Computed properties of Cs2PtHgBr6 (I4/mmm)

The starting structure is a calculated one, made by putting other elements into a structure from the Materials Project or the Crystallography Open Database and relaxing it with the learned potential PET-OMat.

Structure relaxed by r2SCAN in the program VASP. Also run on that structure: the hybrid HSE06 (VASP). Relaxed separately: PBEsol (VASP).

Computing times, on virtual CPUs of a shared Intel Xeon server
Method | k-points | One run
r2SCAN (VASP) | 4×4×4 | not given
r2SCAN (GPAW) | 4×4×4 | 4.7 min on 8 CPUs
PBEsol (VASP) | 4×4×4 | not given
SCAN+rVV10 (VASP) | 4×4×4 | not given
HSE12 (VASP) | 3×3×3 | not given
HSE06 (VASP) | 3×3×3 | not given
One run is the wall time to compute the 10-atom cell from scratch, at fixed geometry with those k-points, plus any analysis of its bands, orbitals and charges, which differs between methods.

Spin-orbit coupling is left out of the properties listed below, though the crystal holds Hg and Pt. The formation energy's elemental references include the Br2 molecule.

The crystal is tetragonal (I4/mmm). Its primitive cell in POSCAR format:
Cs2PtHgBr6
1.0
-3.972 3.972 5.5877
3.972 -3.972 5.5877
3.972 3.972 -5.5877
Br Cs Pt Hg
6 2 1 1
Direct
0.2236 0.2236 0
0.7764 0.7764 0
0.281 0.281 0.562
0.719 0.719 0.438
0.281 0.719 0
0.719 0.281 0
0.75 0.25 0.5
0.25 0.75 0.5
0.5 0.5 0
0 0 0

Property | Method and value
Band gap (eV) | r2SCAN gives 1.24, HSE06 gives 2.01, PBEsol gives 0.61
Formation energy (eV/atom) | r2SCAN gives −1.237, PBEsol gives −1.099
Volume per atom (Å³) | r2SCAN gives 35.26, PBEsol gives 33.24
Bulk modulus (GPa) | PBEsol gives 17
Harmonic-mean electron mass (m_e) | r2SCAN gives 0.306, PBEsol gives 0.132

In r2SCAN the gap is nearly direct; the valence edge is mainly Pt d; the conduction edge is mainly Br p and Pt d.

At 0 K, PBEsol finds no imaginary vibration at the zone centre, though the machine-learned potential PET-OMat-S finds a vibration that is very soft or unstable.